Relaxed structures: ZnSiPAs

One point defect at a time was put into ZnSiPAs: As-on-P antisite; Zn vacancy; As-on-Zn antisite. The perfect cell has 28 atoms. Its lattice was held, and the atoms relaxed.

ZnSiPAs (R3m), relaxed in LDA (GPAW):
{"group": "R3m", "cell": {"a": 3.826, "c": 18.623}, "sites": [["As", "3a", 0, 0, 0.6229], ["P", "3a", 0, 0, 0.1275], ["Si", "3a", 0, 0, 0.0106], ["Zn", "3a", 0, 0, 0.489]]}

A neutral As-on-P antisite in ZnSiPAs (R3m), 28-atom cell, relaxed in LDA (GPAW):
{"group": "R3", "cell": {"a": 10.122, "c": 18.623}, "sites": [["As", "3a", 0, 0, 0.298], ["As", "3a", 0, 0, 0.8059], ["As", "9b", 0.0481, 0.239, 0.4729], ["As", "9b", 0.1421, 0.7147, 0.8055], ["P", "9b", 0.0455, 0.2364, 0.9685], ["P", "9b", 0.1436, 0.7128, 0.3011], ["Si", "3a", 0, 0, 0.4198], ["Si", "9b", 0.0478, 0.2382, 0.0853], ["Si", "9b", 0.1433, 0.7143, 0.4178], ["Zn", "3a", 0, 0, 0.9398], ["Zn", "9b", 0.0463, 0.2379, 0.6061], ["Zn", "9b", 0.1362, 0.7165, 0.9383]]}

A neutral Zn vacancy in ZnSiPAs (R3m), 28-atom cell, relaxed in LDA (GPAW):
{"group": "R3", "cell": {"a": 10.122, "c": 18.623}, "sites": [["As", "3a", 0, 0, 0.1], ["As", "9b", 0.047, 0.2397, 0.7574], ["As", "9b", 0.1425, 0.7151, 0.0914], ["P", "3a", 0, 0, 0.5867], ["P", "9b", 0.0401, 0.2069, 0.2514], ["P", "9b", 0.1451, 0.7195, 0.5867], ["Si", "3a", 0, 0, 0.7047], ["Si", "9b", 0.0469, 0.235, 0.3679], ["Si", "9b", 0.1477, 0.7135, 0.7047], ["Zn", "9b", 0.0545, 0.248, 0.8922], ["Zn", "9b", 0.1446, 0.7254, 0.2261]]}

A neutral As-on-Zn antisite in ZnSiPAs (R3m), 28-atom cell, relaxed in LDA (GPAW):
{"group": "R3", "cell": {"a": 10.122, "c": 18.623}, "sites": [["As", "3a", 0, 0, 0.0779], ["As", "3a", 0, 0, 0.2284], ["As", "9b", 0.0531, 0.2403, 0.7577], ["As", "9b", 0.1393, 0.7182, 0.0912], ["P", "3a", 0, 0, 0.587], ["P", "9b", 0.046, 0.2407, 0.2614], ["P", "9b", 0.1445, 0.7227, 0.5826], ["Si", "3a", 0, 0, 0.7052], ["Si", "9b", 0.049, 0.2386, 0.3786], ["Si", "9b", 0.1448, 0.7166, 0.6991], ["Zn", "9b", 0.0559, 0.2391, 0.8901], ["Zn", "9b", 0.1454, 0.7185, 0.2231]]}
